Relaxed structures: Ir4Ni

Films of Ir4Ni were cut with (0001) or (10-11) faces. Each has the bulk's composition, and bare surfaces. Indices refer to the conventional cell of the ordered crystal (R-3m). On the cubic axes of the simpler crystal in which Ni and Ir aren't told apart, (0001) is of the type {111} and (10-11) is of the type {733}. The in-plane lattice was held at the bulk's, and all atoms relaxed.

The (0001) surface of Ir4Ni (R-3m), 10.7 Å film, relaxed in r2SCAN:
5
Lattice="2.6981 0 0 -1.349 2.3366 0 0 0 21.522" pbc="T T F"
Ir 0 0 6.544
Ir 0 1.558 8.728
Ni 1.349 0.779 10.761
Ir 0 0 12.793
Ir 0 1.558 14.978

The (0001) surface of Ir4Ni (R-3m), 10.7 Å film, relaxed in PBEsol:
5
Lattice="2.6871 0 0 -1.3435 2.3271 0 0 0 21.522" pbc="T T F"
Ir 0 0 6.551
Ir 0 1.551 8.725
Ni 1.344 0.776 10.761
Ir 0 0 12.797
Ir 0 1.551 14.971

The (0001) surface of Ir4Ni (R-3m), 10.7 Å film, relaxed in r2SCAN+rVV10:
5
Lattice="2.6902 0 0 -1.3451 2.3298 0 0 0 21.522" pbc="T T F"
Ir 0 0 6.554
Ir 0 1.553 8.735
Ni 1.345 0.777 10.761
Ir 0 0 12.787
Ir 0 1.553 14.968
